Orthorhombic HfV2Sn3 from first principles

The starting structure is that of HfSb (Cmcm), with the Hf on one of its sites replaced by V, and Sb replaced by Sn.

VASP relaxed the atoms and the lattice in PBE, with PBE PAW potentials (V_pv, Sn_d, Hf_pv), a 520 eV cutoff, Gaussian smearing of 0.1 eV and 8×8×2 k-points along the computed cell's own vectors. The spins are collinear and spin–orbit coupling is left out, so no moment has an orbital part. An atom's moment is the part within a sphere round it, so the atoms' moments needn't add up to the cell's. In a test, a search of spin orders like the one below ended with antiparallel spins for three in four known antiferromagnets, and with parallel ones for seven in eight ferromagnets.

Computing times, on virtual CPUs of a shared Intel Xeon server
Method | k-points | Work | Runs | Total CPU time
PBE (VASP) | 8×8×2 | 1 cell of 12 atoms, relaxed | 8 | 16 h
A total includes any relaxation, mostly from another method's geometry, and further runs for band edges, spin states, other properties or references, whose cells and meshes can differ.

The PBE formation energy is against the pure elements, each relaxed by the same method, and has no fitted corrections. In a test on known compounds, such values lay typically 0.05 eV per atom from measured enthalpies, and over 0.18 in one case of ten.

The crystal is orthorhombic (Cmcm). Its 12-atom cell in POSCAR format:
HfV2Sn3
1.0
1.6656 -5.3268 0
1.6656 5.3268 0
0 0 13.6647
V Sn Hf
4 6 2
Direct
0.9366 0.0634 0.6131
0.0634 0.9366 0.3869
0.0634 0.9366 0.1131
0.9366 0.0634 0.8869
0.6842 0.3158 0.25
0.3158 0.6842 0.75
0.6392 0.3608 0.5419
0.3608 0.6392 0.4581
0.3608 0.6392 0.0419
0.6392 0.3608 0.9581
0.4125 0.5875 0.25
0.5875 0.4125 0.75

Spin moments in μB, in the same order of atoms:
PBE: 0.00 0.00 0.00 0.00 0.00 0.00 0.00 0.00 0.00 0.00 0.00 0.00

Net spin moment of the 12-atom cell: PBE gives 0.01 μB
Formation energy: PBE gives 0.047 eV/atom
Volume: PBE gives 20.21 Å³ per atom

In PBE the state given has no atom with a moment of 0.1 μB or more, and no gap or one of under 0.1 eV. Its spins started with sizes of 2.5 μB on V. The crystal was first relaxed from a start with parallel spins, and two other patterns of signs were then tried at that geometry. The first state is the one given. The nearest other had antiparallel spins that cancel, and lay within 1 meV per atom of V of it, above or below. So small a difference leaves the true order open. The relaxation kept the symmetry of the atoms and their starting spins. Any distortions of under 0.02 Å were then averaged out.

As the formation energy is positive, the crystal is unstable against its elements in this method.